BaAg2SiO3Se (Cmm2)

This crystal was modelled from BaAg2SiS3Se (Cm) by rearranging the S and Se atoms into a pattern of space group Cmm2, then replacing S by O.

Our DFT code relaxed the cell in HSE06, with our DFT code's soft PAW datasets, plane waves to 420 eV, Gaussian smearing of 0.02 eV. A copy was also relaxed with r2SCAN (our DFT code).

Computing times, on virtual CPUs of a shared AMD EPYC server
Method | k-points | One run
HSE06 (our DFT code) | 4×4×3 | 3.3 min on 4 CPUs
r2SCAN (our DFT code) | 4×4×3 | 85 s on 1 CPU
mBJ (VASP) | 4×4×3 | not given
DD-RSH-CAM (VASP) | 2×2×2 | not given
One run is the wall time to compute the 16-atom cell from scratch, at fixed geometry with those k-points, plus any analysis of its bands, orbitals and charges, which differs between methods. One run of DD-RSH-CAM (VASP) leaves out the run for its permittivity.

A machine-learned potential finds that this structure, once disturbed, distorts and gains at least 17 meV per atom.

data_BaAg2SiO3Se
_symmetry_space_group_name_H-M 'Cmm2'
_symmetry_Int_Tables_number 35
_cell_length_a 7.953
_cell_length_b 9.362
_cell_length_c 7.863
_cell_angle_alpha 90
_cell_angle_beta 90
_cell_angle_gamma 90
loop_
_atom_site_label
_atom_site_fract_x
_atom_site_fract_y
_atom_site_fract_z
Si1 0 0 0.701
Si2 0 0.5 0.2849
O1 0.1681 0 0.5874
O2 0.3243 0 0.1786
O3 0 0.3554 0.4119
Se1 0 0.1929 0.8779
Ag1 0.25 0.25 0.4596
Ag2 0.25 0.25 0.0741
Ba1 0 0 0.2693
Ba2 0 0.5 0.7083

Band gap (eV): HSE06 gives 1.34, r2SCAN gives 0.69
Formation energy (eV/atom): HSE06 gives −1.595, r2SCAN gives −1.689
Volume per atom (Å³): HSE06 gives 18.29, r2SCAN gives 17.90
Harmonic-mean electron mass (m_e): HSE06 gives 0.351, r2SCAN gives 0.349

In HSE06 the gap is indirect. The hybrid DD-RSH-CAM in the program VASP disagrees on the band gap, giving 2.11 eV. LDA in the program VASP disagrees on the band gap, giving 0.14 eV. TASK in the program GPAW has no result, as it didn't converge within the allowed steps.

At 0 K, PBEsol in our DFT code finds it unstable, with imaginary vibration at the zone centre (down to 26i cm⁻¹).